Orthorhombic TaNb2VN4 from first principles

TaNb2VN4 was modelled from TaNb2WN4 (Amm2; itself made from NbN by substitution) by replacing W by V.

The geometry is from PBEsol (420 eV cutoff) under symmetry constraints. Values from the machine-learned potential SevenNet-l3i5 follow a separate relaxation.

Computing times, on virtual CPUs of a shared Intel Xeon (Granite Rapids) server
Method | k-points | One run
PBEsol | 12×7×7 | 90 s on 1 CPU
r2SCAN | 12×7×7 | 2.5 min on 1 CPU
SevenNet-l3i5 | n/a | under 1 s on 1 CPU
One run is the wall time to compute the 8-atom cell from scratch, at fixed geometry with those k-points, plus any analysis of its bands, orbitals and charges, which differs between methods.

{"space_group": "Amm2 (No. 38)", "abc_angstrom": [2.892, 5.616, 9.979], "angles": [90, 90, 90], "sites": [["N", "4d", 0, 0.2511, 0.0817], ["N", "4e", 0.5, 0.2424, 0.3355], ["Nb", "2b", 0.5, 0, 0.6637], ["Nb", "2a", 0, 0, 0.9158], ["Ta", "2b", 0.5, 0, 0.1703], ["V", "2a", 0, 0, 0.4159]]}

Ta has 6 N at 2.14 to 2.20 Å; Nb has 6 N at 2.17 to 2.24 Å; V has 6 N at 2.14 to 2.17 Å.

Formation energy (eV/atom): PBEsol gives −1.302, SevenNet-l3i5 gives −1.028
Volume per atom (Å³): PBEsol gives 10.13, SevenNet-l3i5 gives 10.63
Bulk modulus (GPa): PBEsol gives 341, SevenNet-l3i5 gives 286
Shear modulus (GPa): PBEsol gives 235, SevenNet-l3i5 gives 127
Debye temperature from elasticity (K): PBEsol gives 748, SevenNet-l3i5 gives 561
Highest TO phonon at Γ (cm⁻¹): PBEsol gives 651, SevenNet-l3i5 gives 575

It has no band gap in PBEsol.

At 0 K, PBEsol finds no imaginary vibration at the zone centre.